Relaxed structures: GeTe2

The outermost plane of Te on both faces of a (001) film of GeTe2 was replaced by S or Se. The film has 12 atoms in its cell. They relaxed, at the in-plane lattice that an earlier step gave it.

A (001) film of GeTe2, about 12 Å thick, relaxed in PBEsol (our DFT code):
12
Lattice="6.2973 0.0094 0 -2.9231 5.5777 0 0 0 23.2199" pbc="T T F"
Te 3.832 3.67 6.794
Ge -0.148 0.579 7.371
Te 3.426 1.103 7.882
Te 0.619 1.508 9.755
Ge 4.396 1.592 10.316
Te 3.359 3.807 11.331
Te 0.59 5.245 11.889
Ge 2.476 1.882 12.904
Te -0.044 1.957 13.465
Te 3.447 2.371 15.338
Ge 0.724 2.886 15.849
Te 0.118 5.382 16.426

A (001) film of GeTe2, about 12 Å thick, relaxed in vdW-DF2 (VASP):
12
Lattice="6.2973 0.0094 0 -2.9231 5.5777 0 0 0 23.2199" pbc="T T F"
Te 3.963 3.537 6.176
Ge -0.008 0.625 6.832
Te 3.456 0.991 7.433
Te 0.624 1.514 9.393
Ge 4.336 1.552 10.08
Te 3.356 3.851 11.314
Te 0.593 5.201 11.906
Ge 2.537 1.922 13.14
Te -0.049 1.951 13.827
Te 3.416 2.483 15.787
Ge 0.583 2.84 16.388
Te -0.014 5.515 17.044

A (001) film of GeTe2, about 12 Å thick, relaxed in BEEF-vdW (VASP):
12
Lattice="6.2973 0.0094 0 -2.9231 5.5777 0 0 0 23.2199" pbc="T T F"
Te 3.768 3.552 6.463
Ge -0.161 0.56 7.066
Te 3.388 1.014 7.683
Te 0.556 1.504 9.512
Ge 4.337 1.541 10.19
Te 3.355 3.774 11.275
Te 0.594 5.278 11.945
Ge 2.536 1.933 13.03
Te 0.019 1.961 13.708
Te 3.484 2.46 15.537
Ge 0.736 2.905 16.154
Te 0.182 5.5 16.757

A (001) film of GeTe2, about 12 Å thick, relaxed in r2SCAN (our DFT code):
12
Lattice="6.2973 0.0094 0 -2.9231 5.5777 0 0 0 23.2199" pbc="T T F"
Te 3.679 3.588 6.645
Ge -0.236 0.516 7.211
Te 3.367 1.013 7.792
Te 0.511 1.518 9.567
Ge 4.331 1.54 10.224
Te 3.357 3.727 11.269
Te 0.593 5.325 11.951
Ge 2.542 1.934 12.996
Te 0.064 1.947 13.653
Te 3.506 2.461 15.428
Ge 0.812 2.949 16.009
Te 0.27 5.464 16.575

A (001) film of GeTe2, about 12 Å thick, relaxed in LDA (SIESTA):
12
Lattice="6.2973 0.0094 0 -2.9231 5.5777 0 0 0 23.2199" pbc="T T F"
Te 3.854 3.664 6.814
Ge -0.144 0.563 7.388
Te 3.42 1.054 7.882
Te 0.637 1.511 9.775
Ge 4.39 1.588 10.319
Te 3.365 3.84 11.322
Te 0.585 5.212 11.898
Ge 2.482 1.887 12.901
Te -0.062 1.954 13.445
Te 3.453 2.42 15.338
Ge 0.719 2.902 15.832
Te 0.095 5.388 16.406

A (001) film of GeTe2, about 12 Å thick, with S for the outermost Te, relaxed in PBEsol (our DFT code):
12
Lattice="6.2973 0.0094 0 -2.9231 5.5777 0 0 0 22.6315" pbc="T T F"
S 3.649 3.734 6.768
Ge -0.101 0.336 7.165
Te 3.454 1.347 7.572
Te 0.657 1.497 9.457
Ge 4.434 1.635 10.026
Te 3.367 3.809 11.113
Te 0.583 5.243 11.519
Ge 2.439 1.84 12.605
Te -0.082 1.968 13.174
Te 3.419 2.128 15.059
Ge 0.676 3.129 15.466
S 0.301 5.318 15.863

A (001) film of GeTe2, about 12 Å thick, with S for the outermost Te, relaxed in BEEF-vdW (VASP):
12
Lattice="6.2973 0.0094 0 -2.9231 5.5777 0 0 0 22.6315" pbc="T T F"
S 3.717 3.662 6.486
Ge -0.051 0.351 6.842
Te 3.439 1.338 7.366
Te 0.613 1.504 9.227
Ge 4.395 1.607 9.911
Te 3.374 3.787 11.086
Te 0.576 5.265 11.545
Ge 2.477 1.867 12.72
Te -0.038 1.961 13.404
Te 3.433 2.136 15.265
Ge 0.626 3.114 15.789
S 0.232 5.39 16.146

A (001) film of GeTe2, about 12 Å thick, with S for the outermost Te, relaxed in r2SCAN (our DFT code):
12
Lattice="6.2973 0.0094 0 -2.9231 5.5777 0 0 0 22.6315" pbc="T T F"
S 3.618 3.712 6.656
Ge -0.149 0.328 7.009
Te 3.411 1.324 7.476
Te 0.563 1.516 9.3
Ge 4.378 1.6 9.942
Te 3.376 3.74 11.072
Te 0.574 5.312 11.559
Ge 2.495 1.874 12.689
Te 0.012 1.949 13.331
Te 3.461 2.15 15.155
Ge 0.724 3.137 15.622
S 0.331 5.34 15.975

A (001) film of GeTe2, about 12 Å thick, with S for the outermost Te, relaxed in LDA (SIESTA):
12
Lattice="6.2973 0.0094 0 -2.9231 5.5777 0 0 0 22.6315" pbc="T T F"
S 3.653 3.715 6.785
Ge -0.13 0.303 7.2
Te 3.442 1.267 7.578
Te 0.671 1.504 9.469
Ge 4.428 1.63 10.026
Te 3.368 3.835 11.1
Te 0.581 5.217 11.531
Ge 2.445 1.845 12.605
Te -0.096 1.961 13.163
Te 3.431 2.207 15.053
Ge 0.705 3.162 15.431
S 0.296 5.337 15.846

A (001) film of GeTe2, about 12 Å thick, with Se for the outermost Te, relaxed in PBEsol (our DFT code):
12
Lattice="6.2973 0.0094 0 -2.9231 5.5777 0 0 0 22.6315" pbc="T T F"
Se 3.697 3.695 6.668
Ge -0.143 0.395 7.156
Te 3.437 1.21 7.579
Te 0.635 1.504 9.454
Ge 4.409 1.612 10.016
Te 3.36 3.803 11.07
Te 0.59 5.249 11.561
Ge 2.464 1.863 12.615
Te -0.06 1.961 13.178
Te 3.436 2.265 15.052
Ge 0.719 3.07 15.476
Se 0.252 5.357 15.963

A (001) film of GeTe2, about 12 Å thick, with Se for the outermost Te, relaxed in BEEF-vdW (VASP):
12
Lattice="6.2973 0.0094 0 -2.9231 5.5777 0 0 0 22.6315" pbc="T T F"
Se 3.72 3.618 6.361
Ge -0.116 0.415 6.833
Te 3.416 1.184 7.381
Te 0.59 1.501 9.223
Ge 4.369 1.58 9.901
Te 3.363 3.78 11.041
Te 0.587 5.272 11.591
Ge 2.504 1.895 12.731
Te -0.014 1.964 13.408
Te 3.457 2.291 15.251
Ge 0.691 3.05 15.799
Se 0.229 5.434 16.271

A (001) film of GeTe2, about 12 Å thick, with Se for the outermost Te, relaxed in r2SCAN (our DFT code):
12
Lattice="6.2973 0.0094 0 -2.9231 5.5777 0 0 0 22.6315" pbc="T T F"
Se 3.634 3.656 6.552
Ge 6.088 0.378 7
Te 3.389 1.161 7.487
Te 0.537 1.516 9.286
Ge 4.35 1.569 9.931
Te 3.363 3.732 11.021
Te 0.587 5.32 11.611
Ge 2.523 1.905 12.7
Te 0.038 1.949 13.345
Te 3.484 2.314 15.145
Ge 0.785 3.097 15.631
Se 0.316 5.396 16.079

A (001) film of GeTe2, about 12 Å thick, with Se for the outermost Te, relaxed in LDA (SIESTA):
12
Lattice="6.2973 0.0094 0 -2.9231 5.5777 0 0 0 22.6315" pbc="T T F"
Se 3.71 3.681 6.676
Ge -0.152 0.384 7.17
Te 3.424 1.15 7.582
Te 0.649 1.509 9.468
Ge 4.402 1.607 10.017
Te 3.364 3.831 11.061
Te 0.586 5.221 11.57
Ge 2.471 1.867 12.615
Te -0.073 1.956 13.163
Te 3.449 2.324 15.049
Ge 0.728 3.081 15.462
Se 0.239 5.371 15.955
